Cubic IrAu3N from first principles

This crystal was modelled from IrCu3N (Pm-3m; itself made from Mn3IrN by substitution) by replacing Cu by Au.

How was it computed?
Structure relaxed by PBEsol in the program VASP. Relaxed separately: the machine-learned potential SevenNet-0 and revPBE (GPAW).

Computing times, on virtual CPUs of a shared server
Method | k-points | One run
PBEsol (VASP) | 10×10×10 | not given
revPBE (GPAW) | 10×10×10 | 2.3 min on 2 CPUs
r2SCAN (VASP) | 10×10×10 | not given
SevenNet-0 | n/a | under 1 s on 1 CPU
One run is the wall time to compute the 5-atom cell from scratch, at fixed geometry with those k-points, plus any analysis of its bands, orbitals and charges, which differs between methods.

The density of states is a broadened average over interpolated bands, and can be 20% or more from the value at the Fermi level itself.

Where are the atoms?
data_IrAu3N
_symmetry_space_group_name_H-M 'Pm-3m'
_symmetry_Int_Tables_number 221
_cell_length_a 4.205
_cell_length_b 4.205
_cell_length_c 4.205
_cell_angle_alpha 90
_cell_angle_beta 90
_cell_angle_gamma 90
loop_
_atom_site_label
_atom_site_fract_x
_atom_site_fract_y
_atom_site_fract_z
N1 0.5 0.5 0.5
Au1 0 0.5 0.5
Ir1 0 0 0

What does the calculation predict?
Property | Method and value
Formation energy (eV/atom) | PBEsol gives 1.051, SevenNet-0 gives 1.122, revPBE gives 1.209
Volume per atom (Å³) | PBEsol gives 14.87, SevenNet-0 gives 15.85, revPBE gives 16.24
Bulk modulus (GPa) | SevenNet-0 gives 197
Density of states at E_F (states/eV per atom) | PBEsol gives 0.68, revPBE gives 0.82

It has no band gap in PBEsol, and the states at the Fermi level are mainly Ir d and Au d.

What is known of its stability?
At 0 K, SevenNet-0 finds it unstable, with imaginary vibration at the zone centre (down to 64i cm⁻¹). In PBEsol it is unstable against its elements.